Relaxed structures: BaSrGa4Te8

One point defect at a time was put into BaSrGa4Te8: Ga vacancy (site 3 of 3); Te vacancy (site 2 of 4). The perfect cell has 28 atoms. Its lattice was held, and the atoms relaxed.

A neutral Te vacancy (site 2 of 4) in BaSrGa4Te8 (C2), 28-atom cell, relaxed in PBEsol (VASP):
27
Lattice="0 8.2975 0 -10.642 0 0.061 3.0445 -4.1488 10.3577" pbc="T T T"
Ga -5.344 0.01 0.065
Te -8.607 5.538 0.282
Te -3.15 1.448 0.457
Te -0.311 2.881 2.058
Te -5.353 6.857 2.278
Ga -8.684 4.169 2.546
Ga -3.176 0.026 2.702
Te -6.544 2.627 2.981
Te -0.983 6.904 3.131
Te -8.634 5.604 4.774
Te -3.277 1.456 4.914
Sr -6.455 -0.035 5.233
Ga -6.479 4.117 5.164
Sr -1.098 4.159 5.207
Ga -1.06 0.054 5.356
Te -4.26 5.549 5.538
Te 1.094 1.505 5.845
Te -6.511 2.636 7.37
Te -1.046 -1.481 7.5
Ga -4.364 4.142 7.769
Te -7.329 -1.642 8.024
Ga 1.15 -0.005 8.084
Te -2.145 2.753 8.177
Te -4.466 -2.709 9.982
Ga 2.785 0.052 10.044
Ba -7.593 -4.131 10.417
Ba -2.344 0.002 10.359
